Relaxed structures from a DFT study of interstitial B in ZrO2 (P42/nmc)

They can include metastable forms and reference structures, such as a clean host or a free molecule. Learned potentials proposed many of the starting structures, and made any amorphous part.

A periodic cell (BO96Zr48, charge +2, atomic moments summing to 0.8 μB), relaxed in r2SCAN:
145
Lattice="0 -7.2017 10.4544 7.2017 -10.8025 0 7.2017 10.8025 0" pbc="T T T"
O 8.064 -6.202 0.243
O 8.08 0.907 0.213
O 11.719 0.901 0.211
O 4.531 4.593 0.248
O 4.6 -6.373 0.253
O 4.534 -2.799 0.252
O 7.991 -2.624 0.263
O 11.804 -2.63 0.269
O 8.002 4.436 0.26
O 8.08 8.018 0.254
O 1.46 0.891 0.509
O 3.945 0.906 0.512
Zr 8.026 -7.969 1.289
Zr 4.507 -4.593 1.293
Zr 8.094 -4.408 1.289
Zr 11.705 -4.417 1.296
Zr 0.807 -1.021 1.318
Zr 4.581 -1.034 1.29
Zr 8.111 -0.863 1.319
Zr 11.676 -0.87 1.322
B 2.702 0.899 1.317
Zr 8.127 2.678 1.325
Zr 11.694 2.669 1.322
Zr 4.585 2.827 1.312
Zr 8.098 6.224 1.297
O 2.708 -0.353 2.121
O 2.692 2.145 2.125
O 6.301 -4.498 2.35
O 6.247 -8.05 2.368
O 2.704 -4.473 2.36
O 9.896 -4.525 2.363
O 13.432 -0.965 2.372
O 6.355 -0.94 2.37
O 9.895 -0.913 2.355
O 9.909 2.719 2.353
O 6.367 2.772 2.364
O 6.3 6.301 2.356
O 8.12 0.907 2.849
O 11.683 0.898 2.848
O 8.17 -6.435 2.865
O 4.493 -6.267 2.887
O 8.11 -2.725 2.878
O 11.681 -2.734 2.884
O 0.963 -2.569 2.873
O 4.431 -2.56 2.87
O 4.433 4.367 2.869
O 8.122 4.537 2.894
O 7.995 -9.939 2.996
O 4.604 0.932 3
Zr 6.277 -9.902 3.939
Zr 2.708 -6.331 3.92
Zr 6.319 -6.316 3.929
Zr 6.286 -2.681 3.922
Zr 9.896 -2.651 3.912
Zr 13.504 -2.683 3.93
Zr 6.324 0.896 3.937
Zr 9.902 0.907 3.942
Zr 6.293 4.486 3.933
Zr 9.902 -6.165 3.989
Zr 2.699 -2.833 3.995
Zr 2.699 0.889 4.019
O 9.9 -8.038 4.877
O 6.314 -4.493 4.944
O 2.698 -0.975 4.88
O 6.341 -11.693 4.995
O 6.355 -8.109 4.984
O 2.699 -4.575 5.001
O 13.489 -4.496 4.954
O 9.9 -4.419 5.005
O 6.257 -0.894 4.993
O 9.905 -0.886 4.967
O 6.25 2.689 4.984
O 9.898 2.7 4.951
O 4.49 -9.893 5.49
O 4.562 -6.323 5.506
O 8.115 -6.254 5.472
O 11.684 -6.255 5.473
O 0.905 -2.746 5.486
O 4.495 -2.747 5.487
O 8.063 -2.662 5.475
O 11.742 -2.661 5.48
O 8.111 0.901 5.491
O 8.037 4.48 5.512
O 8.2 -9.909 5.554
O 4.4 0.889 5.556
Zr 8.094 -11.727 6.529
Zr 8.111 -8.089 6.498
Zr 11.693 -8.09 6.495
Zr 8.101 -4.447 6.517
Zr 11.704 -4.448 6.516
Zr 4.51 -0.927 6.53
Zr 11.714 -0.883 6.548
Zr 8.086 2.689 6.549
Zr 4.514 -8.111 6.553
Zr 0.886 -4.527 6.553
Zr 4.519 -4.528 6.552
Zr 8.087 -0.888 6.551
O 9.905 -11.681 7.548
O 9.902 -8.13 7.544
O 2.698 -8.009 7.517
O 2.705 -4.588 7.534
O 6.306 -11.702 7.597
O 6.333 -8.086 7.585
O 6.329 -4.514 7.583
O 9.901 -4.457 7.576
O 13.476 -4.511 7.586
O 6.296 -0.901 7.602
O 9.899 -0.932 7.572
O 6.268 2.718 7.586
O 8.158 -6.297 8.047
O 11.646 -6.297 8.046
O 8.115 -13.518 8.08
O 4.489 -9.888 8.085
O 8.086 -9.903 8.13
O 4.493 -2.718 8.085
O 8.082 -2.701 8.108
O 11.717 -2.697 8.105
O 4.52 0.903 8.136
O 8.109 0.917 8.088
O 0.852 -6.299 8.178
O 4.551 -6.3 8.174
Zr 13.398 -6.303 9.05
Zr 9.901 -9.866 9.084
Zr 2.702 -6.298 9.065
Zr 6.408 -6.301 9.052
Zr 9.902 -6.295 9.148
Zr 9.902 -2.736 9.095
Zr 2.701 -2.632 9.148
Zr 6.339 -13.504 9.155
Zr 2.699 -9.973 9.157
Zr 6.279 -9.898 9.152
Zr 6.264 -2.7 9.163
Zr 6.325 0.91 9.159
O 2.733 -8.224 10.078
O 2.681 -4.376 10.087
O 6.491 -15.4 10.203
O 6.3 -11.702 10.171
O 9.9 -11.611 10.208
O 9.902 -8.093 10.187
O 6.11 -8.002 10.206
O 13.693 -8.001 10.212
O 6.103 -4.597 10.202
O 9.898 -4.506 10.197
O 9.903 -0.99 10.216
O 6.304 -0.896 10.176

A periodic cell (BO40Zr20, charge +3), relaxed in r2SCAN:
61
Lattice="3.6008 7.2017 -5.2272 3.6008 7.2017 5.2272 7.2017 -3.6008 -5.2272" pbc="T T T"
O 9.945 2.693 -8.023
O 8.11 4.521 -7.635
Zr 6.332 4.446 -6.527
Zr 9.884 4.593 -6.485
O 6.289 6.206 -5.56
O 9.888 2.714 -5.451
O 6.292 2.689 -5.446
O 9.758 6.484 -5.414
O 13.682 10.093 -5.393
O 8.082 0.904 -4.995
O 4.437 4.483 -4.969
O 8.125 4.499 -5.009
O 11.805 8.216 -5.024
O 7.573 8.179 -4.81
Zr 8.085 2.712 -3.979
Zr 11.682 6.399 -3.96
Zr 4.53 2.636 -3.947
Zr 4.531 6.245 -3.899
Zr 8.08 6.281 -3.913
Zr 11.826 9.954 -3.868
Zr 7.849 -0.802 -3.839
Zr 8.371 10.043 -3.842
O 6.32 9.615 -3.311
O 2.678 2.56 -3.059
O 6.282 6.348 -2.854
O 6.17 -0.861 -2.788
O 6.341 2.649 -2.846
O 9.832 2.667 -2.801
O 9.883 6.296 -2.835
O 10.055 9.873 -2.788
O 8.173 0.741 -2.382
O 4.521 0.917 -2.368
O 4.491 4.468 -2.401
O 8.018 4.55 -2.445
O 11.745 8.04 -2.39
O 8.084 11.566 -2.368
O 8.169 8.147 -2.348
O 4.432 8.214 -2.334
Zr 2.669 0.743 -1.576
Zr 6.378 0.947 -1.406
Zr 9.771 4.535 -1.444
Zr 6.311 8.105 -1.387
Zr 2.708 4.548 -1.31
Zr 6.228 4.517 -1.283
Zr 9.933 8.065 -1.292
Zr 6.368 11.852 -1.195
O 2.709 2.665 -0.471
O 6.289 9.92 -0.477
O 6.25 6.344 -0.279
O 6.153 2.64 -0.214
O 9.983 6.187 -0.181
O 4.499 4.547 0.241
O 8.007 4.464 0.173
O 8.152 8.044 0.231
O 4.365 8.183 0.255
O 1.457 0.974 0.425
B 2.718 1.694 0.652
Zr 4.391 6.39 1.248
Zr 8.016 6.254 1.251
O 6.237 6.277 2.286
O 4.407 8.035 2.851

A periodic cell (BO96Zr48, charge +3), relaxed in r2SCAN:
145
Lattice="0 -7.2017 10.4544 7.2017 -10.8025 0 7.2017 10.8025 0" pbc="T T T"
O 8.097 0.913 0.216
O 11.713 0.908 0.214
O 4.596 -6.346 0.263
O 8.121 -6.24 0.29
O 4.518 -2.747 0.275
O 7.999 -2.612 0.261
O 11.809 -2.609 0.258
O 8.012 4.459 0.261
O 4.488 4.566 0.29
O 8.09 8.052 0.27
O 1.452 0.978 0.457
O 3.954 0.973 0.457
B 2.705 1.692 0.695
Zr 4.518 -4.544 1.329
Zr 8.106 -4.399 1.293
Zr 11.709 -4.398 1.291
Zr 0.912 -0.982 1.316
Zr 4.502 -0.978 1.326
Zr 8.11 -0.851 1.34
Zr 11.712 -0.852 1.345
Zr 8.175 2.69 1.294
Zr 11.637 2.686 1.291
Zr 8.093 6.258 1.327
Zr 7.847 -7.951 1.409
Zr 4.761 2.855 1.403
O 2.706 2.42 1.956
O 2.702 -4.425 2.333
O 9.909 -0.923 2.342
O 6.149 -8.043 2.437
O 6.341 -4.535 2.371
O 9.907 -4.54 2.375
O 2.702 -0.857 2.367
O 6.307 -0.893 2.361
O 13.513 -0.888 2.361
O 9.908 2.712 2.364
O 6.457 2.755 2.433
O 6.27 6.261 2.37
O 8.039 -9.8 2.917
O 8.131 -6.453 2.902
O 4.472 -6.213 2.892
O 0.889 -2.664 2.866
O 4.519 -2.662 2.87
O 8.114 -2.699 2.873
O 11.703 -2.695 2.872
O 8.127 0.874 2.861
O 11.688 0.872 2.862
O 4.572 0.986 2.913
O 4.481 4.347 2.902
O 8.139 4.58 2.889
Zr 6.287 -9.904 3.95
Zr 2.706 -6.265 3.945
Zr 2.705 -2.7 3.92
Zr 6.314 -2.675 3.936
Zr 13.503 -2.673 3.938
Zr 9.908 -2.637 3.929
Zr 2.705 0.866 3.896
Zr 6.325 0.897 3.948
Zr 9.908 0.924 3.949
Zr 6.27 -6.269 3.959
Zr 9.907 -6.18 3.987
Zr 6.34 4.533 3.958
O 9.908 -8.083 4.813
O 9.905 2.722 4.943
O 6.307 -11.689 4.987
O 6.326 -8.089 4.998
O 2.701 -4.48 4.956
O 6.32 -4.472 4.983
O 13.496 -4.473 4.983
O 9.907 -4.429 5.002
O 2.703 -0.903 4.97
O 6.302 -0.888 4.988
O 9.908 -0.869 4.974
O 6.282 2.712 4.995
O 4.511 -9.889 5.488
O 8.133 -9.908 5.498
O 4.542 -6.29 5.493
O 8.137 -6.258 5.483
O 11.677 -6.258 5.483
O 0.897 -2.69 5.491
O 4.507 -2.693 5.494
O 8.102 -2.664 5.488
O 11.711 -2.664 5.487
O 4.474 0.893 5.497
O 8.098 0.913 5.486
O 8.066 4.514 5.493
Zr 8.109 -11.692 6.544
Zr 4.555 -8.098 6.52
Zr 8.11 -8.101 6.478
Zr 11.696 -8.102 6.473
Zr 0.898 -4.474 6.536
Zr 4.51 -4.475 6.537
Zr 8.108 -4.452 6.532
Zr 11.702 -4.451 6.531
Zr 4.496 -0.892 6.542
Zr 11.723 -0.883 6.549
Zr 8.051 2.703 6.52
Zr 8.087 -0.883 6.55
O 2.701 -8.067 7.494
O 9.905 -8.123 7.518
O 2.704 -4.636 7.5
O 6.315 -11.729 7.603
O 9.904 -11.725 7.603
O 6.355 -8.107 7.59
O 6.32 -4.498 7.605
O 9.906 -4.456 7.588
O 13.49 -4.498 7.605
O 6.291 -0.924 7.601
O 9.905 -0.919 7.581
O 6.25 2.697 7.587
O 8.133 -13.548 8.119
O 4.503 -9.89 8.096
O 8.097 -9.913 8.113
O 4.568 -6.352 8.113
O 0.839 -6.349 8.112
O 8.151 -6.29 8.055
O 11.66 -6.288 8.053
O 4.474 -2.746 8.118
O 8.088 -2.691 8.113
O 11.72 -2.694 8.114
O 4.509 0.889 8.112
O 8.104 0.914 8.093
Zr 2.703 -6.465 8.908
Zr 2.702 -9.993 9.149
Zr 9.903 -9.851 9.089
Zr 6.402 -6.286 9.053
Zr 9.905 -6.3 9.14
Zr 13.411 -6.286 9.05
Zr 9.904 -2.712 9.099
Zr 6.327 -13.477 9.155
Zr 6.284 -9.86 9.17
Zr 6.28 -2.676 9.152
Zr 2.701 -2.623 9.182
Zr 6.321 0.942 9.164
O 2.709 -4.521 10.049
O 2.694 -8.215 10.111
O 6.322 -11.686 10.188
O 9.902 -11.607 10.216
O 9.902 -8.087 10.173
O 6.086 -7.972 10.205
O 13.722 -7.973 10.204
O 6.159 -4.573 10.249
O 9.907 -4.495 10.205
O 9.907 -0.971 10.211
O 6.28 -0.883 10.186
O 6.447 -15.38 10.253

A periodic cell (BO40Zr20, charge +3), relaxed in HSE06:
61
Lattice="3.6008 7.2017 -5.2272 3.6008 7.2017 5.2272 7.2017 -3.6008 -5.2272" pbc="T T T"
O 9.868 2.675 -8.061
O 8.103 4.527 -7.635
Zr 6.28 4.471 -6.564
Zr 9.877 4.524 -6.513
O 6.314 6.199 -5.636
O 9.78 6.416 -5.457
O 6.276 2.697 -5.443
O 9.933 2.701 -5.443
O 13.715 10.077 -5.419
O 8.08 0.934 -5.018
O 4.45 4.464 -4.964
O 8.13 4.461 -5.017
O 11.779 8.203 -5.047
O 5.058 8.098 -4.716
O 7.551 8.103 -4.714
Zr 8.007 -0.809 -3.951
Zr 8.105 2.697 -4.012
Zr 8.198 6.206 -3.954
Zr 4.585 2.629 -3.913
Zr 4.41 6.205 -3.898
Zr 11.774 6.382 -3.938
B 6.304 8.101 -3.926
Zr 8.197 9.997 -3.898
Zr 11.705 9.903 -3.839
O 6.305 6.855 -3.135
O 6.301 9.348 -3.136
O 2.754 2.708 -2.969
O 6.265 -0.844 -2.888
O 9.94 6.248 -2.888
O 6.405 2.626 -2.804
O 9.804 2.776 -2.804
O 9.942 9.926 -2.834
O 8.279 0.69 -2.432
O 4.619 4.623 -2.396
O 7.929 4.711 -2.431
O 11.707 8.073 -2.409
O 7.988 11.578 -2.395
O 4.542 0.928 -2.261
O 4.402 8.1 -2.216
O 8.204 8.108 -2.213
Zr 6.447 0.846 -1.462
Zr 9.761 4.554 -1.463
Zr 2.704 0.899 -1.393
Zr 2.727 4.527 -1.338
Zr 9.933 8.076 -1.287
Zr 6.25 4.357 -1.162
Zr 6.304 8.102 -1.231
Zr 6.357 11.846 -1.162
O 2.702 2.799 -0.41
O 6.327 6.263 -0.362
O 6.277 9.941 -0.362
O 6.093 2.525 -0.193
O 10.028 6.184 -0.229
O 8.027 4.4 0.18
O 4.558 4.537 0.264
O 8.109 8.049 0.344
O 4.494 8.153 0.344
Zr 8.034 6.219 1.289
Zr 4.423 6.37 1.313
O 6.252 6.293 2.26
O 4.465 8.078 2.965

A periodic cell (BO40Zr20, charge +2, net moment 1 μB), relaxed in HSE06:
61
Lattice="3.6008 7.2017 -5.2272 3.6008 7.2017 5.2272 7.2017 -3.6008 -5.2272" pbc="T T T"
O 9.86 2.665 -8.06
O 8.1 4.527 -7.63
Zr 6.266 4.463 -6.559
Zr 9.868 4.537 -6.518
O 6.34 6.195 -5.635
O 9.791 6.416 -5.465
O 6.277 2.693 -5.448
O 9.933 2.704 -5.45
O 13.752 10.098 -5.377
O 8.069 0.943 -5.019
O 4.463 4.472 -4.967
O 8.139 4.452 -5.019
O 11.772 8.167 -5.017
O 5.063 8.086 -4.718
O 7.546 8.115 -4.716
Zr 8 -0.82 -3.975
Zr 8.105 2.697 -3.996
Zr 8.206 6.216 -3.979
Zr 4.564 2.64 -3.931
Zr 4.421 6.197 -3.875
Zr 11.762 6.361 -3.919
B 6.304 8.101 -3.926
Zr 11.706 9.902 -3.856
Zr 8.188 10.004 -3.873
O 6.317 6.86 -3.133
O 6.289 9.344 -3.135
O 2.75 2.697 -2.965
O 6.273 -0.858 -2.885
O 9.931 6.263 -2.885
O 6.37 2.633 -2.834
O 9.84 2.768 -2.834
O 9.951 9.936 -2.832
O 8.299 0.653 -2.474
O 7.908 4.748 -2.474
O 4.62 4.613 -2.388
O 11.711 8.073 -2.402
O 7.989 11.589 -2.387
O 4.55 0.928 -2.252
O 4.398 8.073 -2.217
O 8.208 8.139 -2.214
Zr 6.498 0.895 -1.458
Zr 9.71 4.505 -1.459
Zr 2.703 0.899 -1.395
Zr 2.742 4.535 -1.333
Zr 9.941 8.062 -1.291
Zr 6.298 4.306 -1.166
Zr 6.304 8.103 -1.229
Zr 6.308 11.897 -1.167
O 2.671 2.803 -0.41
O 6.327 6.255 -0.371
O 6.279 9.948 -0.371
O 6.057 2.505 -0.151
O 10.017 6.183 -0.237
O 8.035 4.435 0.21
O 4.543 4.528 0.261
O 4.506 8.149 0.339
O 8.099 8.053 0.34
Zr 8.044 6.24 1.308
Zr 4.443 6.359 1.294
O 6.256 6.305 2.264
O 4.457 8.079 2.974

A periodic cell (BO40Zr20, charge +1), relaxed in HSE06:
61
Lattice="3.6008 7.2017 -5.2272 3.6008 7.2017 5.2272 7.2017 -3.6008 -5.2272" pbc="T T T"
O 9.774 2.602 -8.059
O 8.03 4.53 -7.647
Zr 6.23 4.502 -6.572
Zr 9.786 4.524 -6.524
O 10.303 6.247 -5.644
O 6.405 6.282 -5.572
O 6.28 2.738 -5.529
O 9.927 2.715 -5.474
O 13.669 10.092 -5.438
O 8.111 1.006 -4.999
O 4.49 4.551 -4.971
O 8.162 4.582 -5.003
O 8.767 8.035 -4.956
O 11.863 8.202 -4.953
O 4.848 8.19 -4.691
B 6.148 8.749 -4.367
Zr 4.47 2.687 -3.986
Zr 8.074 2.838 -3.959
Zr 7.889 6.505 -3.953
Zr 8.222 9.773 -4.002
Zr 11.671 10.001 -3.991
Zr 7.852 -0.65 -3.911
Zr 11.622 6.324 -3.926
Zr 4.373 6.281 -3.796
O 6.153 9.59 -3.174
O 2.708 2.68 -2.961
O 9.784 6.256 -2.952
O 6.188 -0.861 -2.885
O 6.279 2.628 -2.931
O 9.945 9.841 -2.883
O 9.854 2.759 -2.842
O 6.2 6.318 -2.833
O 8.193 0.814 -2.377
O 4.478 0.87 -2.364
O 4.445 4.517 -2.388
O 7.978 4.486 -2.425
O 8.065 8.115 -2.358
O 8.026 11.616 -2.391
O 11.657 7.923 -2.319
O 4.371 7.938 -2.214
Zr 2.659 0.819 -1.474
Zr 6.349 0.901 -1.36
Zr 9.746 4.603 -1.445
Zr 9.863 8.127 -1.353
Zr 2.642 4.504 -1.336
Zr 6.22 4.526 -1.342
Zr 6.19 8.081 -1.273
Zr 6.331 11.863 -1.199
O 6.379 9.942 -0.447
O 2.726 2.607 -0.295
O 6.408 2.785 -0.304
O 6.308 6.251 -0.254
O 10.008 6.318 -0.286
O 4.455 4.445 0.213
O 8.168 4.568 0.198
O 8.103 8.08 0.243
O 4.708 8.058 0.415
Zr 4.404 6.227 1.249
Zr 7.973 6.32 1.289
O 6.196 6.298 2.33
O 4.428 8.197 2.988

A periodic cell (BO40Zr20, net moment 1 μB), relaxed in HSE06:
61
Lattice="3.6008 7.2017 -5.2272 3.6008 7.2017 5.2272 7.2017 -3.6008 -5.2272" pbc="T T T"
O 9.989 2.641 -8.146
O 8.164 4.593 -7.502
Zr 6.374 4.553 -6.494
Zr 9.927 4.603 -6.5
O 13.21 9.916 -5.6
O 6.203 2.776 -5.472
O 9.91 2.755 -5.517
O 6.311 6.338 -5.467
O 9.724 6.418 -5.466
O 8.021 0.991 -4.993
O 11.736 8.024 -5.02
O 8.057 4.518 -4.899
O 4.438 4.649 -4.904
O 7.697 8.324 -4.771
Zr 8.08 -0.93 -4.103
Zr 4.519 2.796 -3.97
Zr 11.855 9.85 -3.968
Zr 8.151 2.734 -3.89
Zr 11.64 6.317 -3.884
Zr 8.031 6.35 -3.867
Zr 4.736 6.533 -3.876
B 6.515 8.391 -3.94
Zr 8.439 10.084 -3.829
O 6.451 9.641 -3.219
O 6.351 -0.893 -2.887
O 6.35 2.503 -2.902
O 9.962 2.616 -2.917
O 9.86 6.193 -2.876
O 10.1 9.95 -2.783
O 6.335 5.952 -2.705
O 8.268 0.717 -2.425
O 11.72 8.06 -2.413
O 8.08 4.298 -2.281
O 4.516 8.091 -2.318
O 8.239 8.068 -2.297
O 8.157 11.576 -2.316
O 4.526 0.782 -2.203
O 4.494 4.203 -2.247
Zr 6.475 0.868 -1.46
Zr 2.682 0.941 -1.399
Zr 9.88 4.544 -1.352
Zr 2.716 4.585 -1.355
Zr 6.392 8.075 -1.336
Zr 6.372 11.785 -1.263
Zr 6.304 4.473 -1.216
Zr 9.975 8.169 -1.219
O 2.302 2.763 -0.555
O 6.457 9.903 -0.476
O 9.847 6.349 -0.272
O 6.25 2.572 -0.201
O 6.231 6.337 -0.221
O 0.483 0.847 0.182
O 4.439 8.197 0.231
O 4.492 4.518 0.289
O 8.102 8.103 0.337
O 7.958 4.52 0.353
Zr 4.522 6.415 1.26
Zr 8.106 6.331 1.369
O 6.289 9.723 2.15
O 6.269 6.284 2.371
O 4.465 8.046 2.818

A periodic cell (BO40Zr20, charge -1), relaxed in HSE06:
61
Lattice="3.6008 7.2017 -5.2272 3.6008 7.2017 5.2272 7.2017 -3.6008 -5.2272" pbc="T T T"
O 9.994 2.615 -8.176
O 8.178 4.605 -7.484
Zr 6.393 4.563 -6.495
Zr 9.932 4.64 -6.489
O 13.137 9.885 -5.647
O 6.205 2.794 -5.473
O 9.911 2.773 -5.541
O 9.707 6.437 -5.47
O 6.3 6.347 -5.444
O 7.552 -2.804 -5.021
O 8.031 1.007 -4.994
O 11.731 7.994 -5.016
O 8.05 4.537 -4.883
O 4.423 4.659 -4.89
O 7.693 8.358 -4.805
Zr 8.141 -1.001 -4.126
Zr 4.51 2.799 -3.975
B 6.471 8.375 -3.962
Zr 11.85 9.83 -3.989
Zr 8.148 2.747 -3.893
Zr 11.637 6.304 -3.866
Zr 8.008 6.439 -3.872
Zr 4.749 6.539 -3.872
Zr 8.443 10.077 -3.81
O 6.467 9.647 -3.184
O 2.69 2.521 -3.076
O 6.368 -0.907 -2.882
O 6.336 2.472 -2.924
O 9.977 2.625 -2.942
O 9.853 6.162 -2.881
O 10.119 9.984 -2.783
O 6.345 5.916 -2.682
O 8.274 0.719 -2.426
O 11.714 8.07 -2.421
O 4.526 8.083 -2.332
O 8.311 8.094 -2.323
O 8.162 11.568 -2.297
O 4.526 0.759 -2.202
O 4.496 4.182 -2.227
O 8.059 4.228 -2.241
Zr 6.48 0.869 -1.479
Zr 9.867 4.531 -1.373
Zr 2.717 4.615 -1.367
Zr 6.44 8.075 -1.427
Zr 2.691 0.963 -1.344
Zr 6.364 11.758 -1.273
Zr 6.304 4.486 -1.182
Zr 10.006 8.17 -1.181
O 2.262 2.806 -0.587
O 6.467 9.888 -0.473
O 9.827 6.348 -0.286
O 6.257 2.561 -0.195
O 6.235 6.366 -0.217
O 4.408 8.209 0.239
O 4.502 4.524 0.307
O 8.134 8.11 0.333
O 7.931 4.522 0.381
Zr 4.547 6.434 1.262
Zr 8.127 6.343 1.376
O 6.276 6.267 2.38
O 4.48 8.043 2.834

A periodic cell (BO40Zr20, charge +2, net moment 1 μB), relaxed in HSE06:
61
Lattice="3.6008 7.2017 -5.2272 3.6008 7.2017 5.2272 7.2017 -3.6008 -5.2272" pbc="T T T"
O 9.792 2.648 -8.016
O 8.075 4.502 -7.645
Zr 6.248 4.449 -6.551
Zr 9.833 4.512 -6.517
O 6.568 6.189 -5.706
O 6.277 2.671 -5.43
O 9.949 2.67 -5.441
O 9.803 6.394 -5.449
O 13.672 10.079 -5.415
O 8.102 0.853 -5.055
O 11.759 8.203 -5.053
O 8.179 4.379 -5
O 4.503 4.541 -4.975
O 5.157 8.054 -4.787
O 7.626 8.086 -4.686
Zr 8.128 2.577 -4.018
Zr 8.186 6.146 -3.991
Zr 11.747 6.386 -3.955
Zr 7.937 -0.967 -3.896
Zr 4.593 2.682 -3.892
B 6.362 8.068 -3.94
Zr 8.159 10.03 -3.948
Zr 4.324 6.312 -3.831
Zr 11.65 9.911 -3.845
O 6.314 6.826 -3.156
O 6.31 9.305 -3.14
O 2.731 2.747 -2.991
O 9.941 6.23 -2.893
O 6.187 -0.81 -2.8
O 6.426 2.66 -2.807
O 9.815 2.791 -2.804
O 9.903 9.931 -2.832
O 8.269 0.737 -2.451
O 4.59 4.632 -2.394
O 7.931 4.741 -2.409
O 11.673 8.06 -2.426
O 7.98 11.597 -2.399
O 4.57 1.045 -2.252
O 4.389 8.056 -2.241
O 8.198 8.077 -2.167
Zr 6.462 0.86 -1.451
Zr 9.751 4.561 -1.461
Zr 2.755 0.883 -1.412
Zr 2.688 4.5 -1.338
Zr 9.932 8.06 -1.284
Zr 6.241 4.37 -1.187
Zr 6.342 8.111 -1.227
Zr 6.351 11.867 -1.166
O 2.895 2.782 -0.425
O 6.336 6.272 -0.39
O 6.275 9.973 -0.389
O 6.103 2.547 -0.188
O 9.918 6.213 -0.231
O 7.995 4.396 0.178
O 4.6 4.577 0.275
O 4.504 8.156 0.328
O 8.042 8.084 0.388
Zr 8.05 6.208 1.26
Zr 4.429 6.392 1.314
O 6.264 6.33 2.237
O 4.478 8.085 2.985

A periodic cell (BO40Zr20, charge +3), relaxed in DD-RSH-CAM:
61
Lattice="3.6008 7.2017 -5.2272 3.6008 7.2017 5.2272 7.2017 -3.6008 -5.2272" pbc="T T T"
O 9.868 2.672 -8.074
O 8.103 4.525 -7.625
Zr 6.279 4.471 -6.568
Zr 9.878 4.523 -6.51
O 6.314 6.197 -5.646
O 6.279 2.698 -5.452
O 9.931 2.701 -5.453
O 9.771 6.415 -5.466
O 13.719 10.067 -5.43
O 8.077 0.933 -5.005
O 4.445 4.463 -4.953
O 8.133 4.461 -5.004
O 11.781 8.201 -5.036
O 5.065 8.099 -4.711
O 7.544 8.102 -4.709
Zr 8.105 2.695 -4.01
Zr 8.006 -0.806 -3.946
Zr 4.584 2.628 -3.914
Zr 4.407 6.204 -3.903
Zr 8.2 6.204 -3.95
Zr 11.775 6.381 -3.938
B 6.304 8.101 -3.926
Zr 8.199 9.999 -3.903
Zr 11.705 9.903 -3.842
O 6.304 6.861 -3.14
O 6.302 9.342 -3.141
O 2.753 2.706 -2.978
O 6.264 -0.84 -2.899
O 9.941 6.244 -2.898
O 6.403 2.623 -2.816
O 9.806 2.778 -2.816
O 9.941 9.929 -2.847
O 8.271 0.687 -2.421
O 4.618 4.632 -2.387
O 7.938 4.714 -2.42
O 11.707 8.076 -2.399
O 7.989 11.569 -2.386
O 4.538 0.931 -2.254
O 4.401 8.1 -2.205
O 8.206 8.108 -2.203
Zr 6.435 0.847 -1.461
Zr 9.774 4.552 -1.462
Zr 2.704 0.899 -1.386
Zr 2.727 4.527 -1.34
Zr 9.933 8.076 -1.282
Zr 6.251 4.37 -1.163
Zr 6.304 8.103 -1.238
Zr 6.355 11.832 -1.163
O 2.701 2.801 -0.421
O 6.329 6.268 -0.369
O 6.275 9.937 -0.369
O 6.09 2.533 -0.205
O 10.038 6.184 -0.238
O 8.024 4.402 0.192
O 4.562 4.538 0.274
O 8.107 8.05 0.354
O 4.496 8.151 0.354
Zr 8.033 6.22 1.29
Zr 4.424 6.37 1.312
O 6.253 6.296 2.25
O 4.47 8.075 2.972

A periodic cell (BO40Zr20, charge +2, net moment 1 μB), relaxed in DD-RSH-CAM:
61
Lattice="3.6008 7.2017 -5.2272 3.6008 7.2017 5.2272 7.2017 -3.6008 -5.2272" pbc="T T T"
O 9.86 2.662 -8.073
O 8.099 4.526 -7.621
Zr 6.266 4.461 -6.562
Zr 9.867 4.538 -6.516
O 6.341 6.193 -5.646
O 6.278 2.693 -5.458
O 9.931 2.706 -5.46
O 9.784 6.415 -5.474
O 13.759 10.089 -5.388
O 8.066 0.943 -5.005
O 4.462 4.47 -4.954
O 8.142 4.452 -5.005
O 11.774 8.165 -5.009
O 5.069 8.087 -4.711
O 7.54 8.114 -4.71
Zr 8 -0.817 -3.973
Zr 8.105 2.696 -3.993
Zr 8.207 6.215 -3.977
Zr 4.563 2.639 -3.931
Zr 4.419 6.197 -3.878
Zr 11.762 6.359 -3.919
B 6.304 8.101 -3.926
Zr 11.705 9.902 -3.859
Zr 8.19 10.005 -3.877
O 6.317 6.866 -3.14
O 6.29 9.338 -3.142
O 2.748 2.696 -2.975
O 6.271 -0.857 -2.898
O 9.933 6.262 -2.897
O 6.369 2.631 -2.843
O 9.842 2.77 -2.843
O 9.951 9.939 -2.846
O 8.29 0.646 -2.462
O 7.917 4.755 -2.462
O 4.618 4.621 -2.379
O 11.713 8.075 -2.392
O 7.991 11.581 -2.378
O 4.546 0.93 -2.245
O 4.397 8.073 -2.206
O 8.21 8.14 -2.202
Zr 6.485 0.895 -1.455
Zr 9.723 4.504 -1.457
Zr 2.704 0.9 -1.389
Zr 2.741 4.536 -1.333
Zr 9.943 8.061 -1.289
Zr 6.298 4.318 -1.168
Zr 6.304 8.103 -1.235
Zr 6.308 11.885 -1.17
O 2.67 2.804 -0.421
O 6.329 6.258 -0.378
O 6.277 9.946 -0.379
O 6.05 2.513 -0.162
O 10.025 6.184 -0.246
O 8.033 4.437 0.219
O 4.545 4.531 0.274
O 4.507 8.147 0.349
O 8.097 8.055 0.35
Zr 8.044 6.242 1.309
Zr 4.444 6.359 1.293
O 6.257 6.307 2.254
O 4.461 8.077 2.981
